Relaxed structures: Ge2V2Te5

Biaxial strain was applied to Ge2V2Te5 in the (0001) plane. Positive strain is tensile. Indices refer to the conventional cell of the ordered crystal (P-3m1). The atoms and the rest of the lattice relaxed, so that the only stress is the imposed one.

Ge2V2Te5 (P-3m1), -0.5% biaxial strain in the (0001) plane, spin-polarized, relaxed in rVV10:
{"group": "P-3m1", "cell": {"a": 4.103, "c": 16.689}, "sites": [["Ge", "2d", "1/3", "2/3", 0.8915], ["Te", "1a", 0, 0, 0], ["Te", "2d", "1/3", "2/3", 0.2204], ["Te", "2d", "1/3", "2/3", 0.5936], ["V", "2c", 0, 0, 0.3237]]}

Ge2V2Te5 (P-3m1), -1% biaxial strain in the (0001) plane, spin-polarized, relaxed in rVV10:
{"group": "P-3m1", "cell": {"a": 4.082, "c": 16.767}, "sites": [["Ge", "2d", "1/3", "2/3", 0.8915], ["Te", "1a", 0, 0, 0], ["Te", "2d", "1/3", "2/3", 0.2202], ["Te", "2d", "1/3", "2/3", 0.5932], ["V", "2c", 0, 0, 0.3235]]}

Ge2V2Te5 (P-3m1), -1.5% biaxial strain in the (0001) plane, spin-polarized, relaxed in rVV10:
{"group": "P-3m1", "cell": {"a": 4.062, "c": 16.841}, "sites": [["Ge", "2d", "1/3", "2/3", 0.8915], ["Te", "1a", 0, 0, 0], ["Te", "2d", "1/3", "2/3", 0.2204], ["Te", "2d", "1/3", "2/3", 0.5927], ["V", "2c", 0, 0, 0.3234]]}

Ge2V2Te5 (P-3m1), -1.5% biaxial strain in the (0001) plane, other dimensions held, spin-polarized, relaxed in rVV10:
{"group": "P-3m1", "cell": {"a": 4.062, "c": 16.614}, "sites": [["Ge", "2d", "1/3", "2/3", 0.8912], ["Te", "1a", 0, 0, 0], ["Te", "2d", "1/3", "2/3", 0.2212], ["Te", "2d", "1/3", "2/3", 0.5911], ["V", "2c", 0, 0, 0.3244]]}
